Relaxed structures: HfTiO4

In HfTiO4, every Ti atom was replaced by Ge, Zr or Sn. Each began in the structure of HfTiO4, and the atoms and the lattice relaxed within its symmetry.

HfZrO4 (P2/c), relaxed in PBEsol (VASP):
{"group": "P2/c", "cell": {"a": 5.639, "b": 5.639, "c": 5.983, "beta": 118.07}, "sites": [["Hf", "2f", 0.5, 0.3754, 0.75], ["O", "4g", 0.2036, 0.1263, 0.6553], ["O", "4g", 0.2998, 0.3766, 0.348], ["Zr", "2e", 0, 0.1257, 0.25]]}

HfSnO4 (P2/c), relaxed in PBEsol (VASP):
{"group": "P2/c", "cell": {"a": 5.631, "b": 5.628, "c": 5.966, "beta": 118.72}, "sites": [["Hf", "2f", 0.5, 0.3809, 0.75], ["O", "4g", 0.2012, 0.1292, 0.6524], ["O", "4g", 0.3008, 0.3721, 0.3472], ["Sn", "2e", 0, 0.12, 0.25]]}

HfGeO4 (P2/c), held on the lattice of HfTiO4, relaxed in PBEsol (VASP):
{"group": "P2/c", "cell": {"a": 5.459, "b": 5.469, "c": 5.728, "beta": 118.18}, "sites": [["Ge", "2e", 0, 0.1155, 0.25], ["Hf", "2f", 0.5, 0.3731, 0.75], ["O", "4g", 0.1917, 0.1163, 0.6502], ["O", "4g", 0.285, 0.3613, 0.3363]]}
